Relaxed structures: Ta2W3S9Se

One point defect at a time was put into Ta2W3S9Se: S vacancy (site 5 of 9); S vacancy (site 7 of 9); W vacancy (site 2 of 3). The perfect cell has 45 atoms. Its lattice was held, and the atoms relaxed.

Ta2W3S9Se (R3m), relaxed in r2SCAN+rVV10:
{"group": "R3m", "cell": {"a": 3.246, "c": 92.92}, "sites": [["S", "3a", 0, 0, 0.0494], ["S", "3a", 0, 0, 0.0833], ["S", "3a", 0, 0, 0.2507], ["S", "3a", 0, 0, 0.2837], ["S", "3a", 0, 0, 0.4493], ["S", "3a", 0, 0, 0.6495], ["S", "3a", 0, 0, 0.6835], ["S", "3a", 0, 0, 0.8512], ["S", "3a", 0, 0, 0.8843], ["Se", "3a", 0, 0, 0.4839], ["Ta", "3a", 0, 0, 0.3997], ["Ta", "3a", 0, 0, 0.9998], ["W", "3a", 0, 0, 0.2011], ["W", "3a", 0, 0, 0.6005], ["W", "3a", 0, 0, 0.799]]}

Ta2W3S9Se (R3m), relaxed in rVV10:
{"group": "R3m", "cell": {"a": 3.29, "c": 92.828}, "sites": [["S", "3a", 0, 0, 0.0492], ["S", "3a", 0, 0, 0.0836], ["S", "3a", 0, 0, 0.2504], ["S", "3a", 0, 0, 0.2839], ["S", "3a", 0, 0, 0.449], ["S", "3a", 0, 0, 0.6493], ["S", "3a", 0, 0, 0.6837], ["S", "3a", 0, 0, 0.851], ["S", "3a", 0, 0, 0.8846], ["Se", "3a", 0, 0, 0.4842], ["Ta", "3a", 0, 0, 0.3997], ["Ta", "3a", 0, 0, 0.9998], ["W", "3a", 0, 0, 0.2011], ["W", "3a", 0, 0, 0.6005], ["W", "3a", 0, 0, 0.7989]]}

A neutral S vacancy (site 5 of 9) in Ta2W3S9Se (R3m), 45-atom cell, relaxed in r2SCAN+rVV10:
44
Lattice="-4.8695 -2.8114 0 0 -5.6228 0 1.6232 0.9371 30.9734" pbc="T T T"
Ta -3.246 -5.622 0.013
Ta -1.622 -2.811 0.018
Ta 0.001 0 0.013
S -1.622 -6.558 1.588
S -3.247 -3.749 1.588
S 0.002 -3.749 1.588
S -1.623 -4.685 4.601
S -3.246 -1.874 4.601
S 0 -1.874 4.601
W -3.246 -3.748 6.138
W 0 -3.748 6.138
W -1.623 -0.937 6.138
S -1.623 -4.686 7.673
S -3.246 -1.874 7.673
S 0 -1.874 7.673
S -3.247 -5.623 10.74
S -1.624 -2.812 10.74
S 0 0 10.74
W -1.624 -4.686 12.277
W -3.247 -1.875 12.277
W 0 -1.875 12.277
S -3.247 -5.623 13.813
S -1.624 -2.812 13.813
S -0.001 0 13.813
Se -3.248 -3.75 16.973
Se -0.001 -3.748 16.973
Se -1.623 -0.938 16.973
W -3.246 -5.624 18.668
W -0.001 -5.622 18.668
W -1.626 -2.813 18.668
S -3.252 -3.752 20.19
S -0.001 -3.745 20.19
S -1.62 -0.94 20.19
S -1.622 -4.685 23.141
S -3.246 -1.874 23.141
S 0.002 -1.873 23.721
Ta -1.807 -6.454 24.781
Ta 0 -3.961 24.781
Ta -3.061 -3.641 24.781
S -1.622 -4.686 26.433
S -3.246 -1.874 26.433
S -3.247 -5.621 29.41
S -1.621 -2.81 29.41
S 0.001 -0.002 29.41

A neutral S vacancy (site 5 of 9) in Ta2W3S9Se (R3m), 45-atom cell, relaxed in rVV10:
44
Lattice="-4.9345 -2.849 0 0 -5.6979 0 1.6448 0.9497 30.9427" pbc="T T T"
Ta -3.289 -5.698 0.011
Ta -1.644 -2.849 0.017
Ta 0.001 0 0.011
S -1.644 -6.646 1.608
S -3.29 -3.799 1.608
S 0.002 -3.799 1.608
S -1.645 -4.748 4.579
S -3.289 -1.899 4.579
S 0 -1.899 4.579
W -3.289 -3.798 6.138
W 0 -3.798 6.138
W -1.645 -0.949 6.138
S -1.645 -4.748 7.695
S -3.289 -1.899 7.695
S 0 -1.899 7.695
S -3.29 -5.698 10.7
S -1.645 -2.849 10.7
S 0 0 10.7
W -1.645 -4.748 12.26
W -3.29 -1.9 12.26
W 0 -1.9 12.26
S -3.29 -5.698 13.818
S -1.645 -2.849 13.818
S 0 0 13.818
Se -3.292 -3.8 16.918
Se -0.001 -3.798 16.918
Se -1.645 -0.951 16.918
W -3.289 -5.7 18.648
W -0.001 -5.696 18.648
W -1.648 -2.851 18.648
S -3.296 -3.802 20.191
S -0.001 -3.793 20.191
S -1.641 -0.953 20.191
S -1.644 -4.748 23.096
S -3.289 -1.899 23.096
S 0.001 -1.899 23.717
Ta -1.84 -6.534 24.763
Ta 0.001 -4.024 24.763
Ta -3.094 -3.686 24.762
S -1.644 -4.748 26.439
S -3.289 -1.899 26.439
S -3.291 -5.696 29.356
S -1.642 -2.847 29.356
S 0.001 -0.002 29.356

A neutral S vacancy (site 7 of 9) in Ta2W3S9Se (R3m), 45-atom cell, relaxed in r2SCAN+rVV10:
44
Lattice="-4.8695 -2.8114 0 0 -5.6228 0 1.6232 0.9371 30.9734" pbc="T T T"
S -3.246 -3.748 1.61
S -1.622 -0.937 1.61
S -3.249 -7.495 4.615
S -1.62 -4.684 4.615
S 0 -1.877 4.615
W -3.246 -3.748 6.151
W 0 -3.748 6.156
W -1.623 -0.937 6.151
S -1.624 -4.686 7.689
S -3.245 -1.875 7.689
S 0 -1.873 7.689
S -3.246 -5.623 10.761
S -1.623 -2.811 10.761
S 0 0 10.761
W -1.623 -4.686 12.298
W -3.246 -1.874 12.298
W 0 -1.874 12.298
S -3.246 -5.623 13.835
S -1.623 -2.811 13.835
S 0 0 13.835
Se -3.247 -3.749 16.982
Se 0 -3.749 16.982
Se -1.623 -0.937 16.982
W -3.247 -5.623 18.677
W -1.623 -2.811 18.677
W 0 0 18.677
S -3.247 -3.749 20.198
S 0 -3.749 20.198
S -1.624 -0.937 20.198
S -3.247 -7.494 23.214
S -1.627 -4.688 23.214
S 0.002 -1.877 23.214
Ta -0.011 -3.755 24.788
Ta -3.247 -3.737 24.788
Ta -1.614 -0.944 24.788
S -3.247 -7.49 26.367
S -1.631 -4.69 26.367
S 0.006 -1.879 26.367
S -1.623 -2.811 29.29
S 0.001 0 29.29
S -3.245 -5.622 29.871
Ta -1.439 -4.579 30.927
Ta -3.246 -2.085 30.927
Ta -0.182 -1.768 30.927

A neutral S vacancy (site 7 of 9) in Ta2W3S9Se (R3m), 45-atom cell, relaxed in rVV10:
44
Lattice="-4.9345 -2.849 0 0 -5.6979 0 1.6448 0.9497 30.9427" pbc="T T T"
S -3.29 -3.798 1.65
S -1.645 -0.95 1.65
S -3.293 -7.595 4.588
S -1.641 -4.746 4.588
S 0 -1.903 4.588
W -3.289 -3.798 6.145
W -1.644 -0.949 6.145
W 0 -3.798 6.151
S -1.646 -4.749 7.704
S -3.288 -1.9 7.704
S 0 -1.897 7.704
S -3.29 -5.698 10.715
S -1.645 -2.849 10.715
S 0 0 10.715
W -1.645 -4.748 12.274
W -3.29 -1.899 12.274
W 0 -1.899 12.274
S -3.29 -5.698 13.832
S -1.645 -2.849 13.832
S 0 0 13.832
Se -3.29 -3.799 16.927
Se 0 -3.799 16.927
Se -1.645 -0.95 16.927
W -3.29 -5.698 18.656
W -1.645 -2.849 18.657
W 0 0 18.657
S -3.29 -3.799 20.198
S 0 -3.799 20.198
S -1.645 -0.95 20.198
S -3.29 -7.595 23.171
S -1.647 -4.749 23.171
S 0.001 -1.9 23.171
Ta -3.29 -3.792 24.766
Ta -0.007 -3.802 24.766
Ta -1.639 -0.953 24.766
S -3.29 -7.59 26.367
S -1.651 -4.752 26.367
S 0.006 -1.903 26.367
S -1.645 -2.849 29.25
S 0 0 29.25
S -3.289 -5.698 29.869
Ta -1.452 -4.637 30.913
Ta -3.29 -2.122 30.913
Ta -0.192 -1.788 30.913

A neutral W vacancy (site 2 of 3) in Ta2W3S9Se (R3m), 45-atom cell, relaxed in r2SCAN+rVV10:
44
Lattice="-4.8695 -2.8114 0 0 -5.6228 0 1.6232 0.9371 30.9734" pbc="T T T"
Ta -3.251 -5.618 0.032
Ta -0.005 -5.617 0.032
Ta -1.628 -2.806 0.032
S -1.628 -6.555 1.611
S -3.251 -3.743 1.605
S -0.005 -3.743 1.613
S -1.736 -4.669 4.662
S -3.201 -1.972 4.663
S 0.066 -1.778 4.662
W -1.623 -6.555 5.846
W -3.246 -3.744 6.484
S -1.664 -4.78 7.664
S -3.14 -1.855 7.664
S -0.066 -1.785 7.664
S -3.246 -5.618 10.719
S 0.004 -5.618 10.719
S -1.621 -2.809 10.719
W -3.244 -7.492 12.257
W -1.621 -4.682 12.257
W 0.001 -1.87 12.257
S -3.245 -5.618 13.794
S 0.002 -5.619 13.794
S -1.621 -2.808 13.794
Se -1.622 -6.556 16.969
Se -3.245 -3.745 16.969
Se 0.001 -3.745 16.969
W -3.245 -5.619 18.665
W 0.001 -5.619 18.665
W -1.622 -2.808 18.665
S -1.622 -6.556 20.186
S -3.245 -3.745 20.186
S 0.001 -3.745 20.186
S -3.249 -7.493 23.234
S -1.626 -4.681 23.234
S -0.003 -1.87 23.234
Ta -1.626 -6.556 24.813
Ta -3.25 -3.744 24.813
Ta -0.003 -3.744 24.813
S -3.249 -7.493 26.389
S -1.626 -4.681 26.389
S -0.003 -1.87 26.389
S -3.251 -5.618 29.43
S -0.005 -5.618 29.429
S -1.628 -2.806 29.428

A neutral W vacancy (site 2 of 3) in Ta2W3S9Se (R3m), 45-atom cell, relaxed in rVV10:
44
Lattice="-4.9345 -2.849 0 0 -5.6979 0 1.6448 0.9497 30.9427" pbc="T T T"
Ta -3.298 -5.692 0.029
Ta -0.008 -5.691 0.029
Ta -1.653 -2.843 0.029
S -1.653 -6.641 1.627
S -3.298 -3.792 1.623
S -0.008 -3.792 1.632
S -1.753 -4.727 4.636
S -3.25 -1.993 4.636
S 0.065 -1.807 4.636
W -1.646 -6.641 5.826
W -3.29 -3.792 6.49
S -1.679 -4.838 7.676
S -3.19 -1.875 7.676
S -0.066 -1.817 7.676
S -3.285 -5.694 10.688
S -1.638 -2.848 10.688
S 0.008 0.005 10.688
W -1.638 -4.746 12.248
W -3.283 -1.895 12.248
W 0.006 -1.896 12.248
S -3.284 -5.694 13.806
S -1.639 -2.846 13.806
S 0.007 0.003 13.806
Se -1.643 -6.645 16.925
Se -3.288 -3.796 16.925
Se 0.002 -3.796 16.925
W -3.288 -5.695 18.655
W 0.002 -5.695 18.655
W -1.643 -2.846 18.655
S -1.643 -6.645 20.196
S -3.288 -3.796 20.196
S 0.002 -3.796 20.196
S -3.295 -7.593 23.186
S -1.65 -4.744 23.186
S -0.005 -1.895 23.186
Ta -1.65 -6.643 24.786
Ta -3.295 -3.795 24.786
Ta -0.005 -3.795 24.786
S -3.295 -7.593 26.383
S -1.65 -4.744 26.383
S -0.006 -1.895 26.383
S -3.298 -5.692 29.375
S -0.008 -5.692 29.374
S -1.653 -2.843 29.373
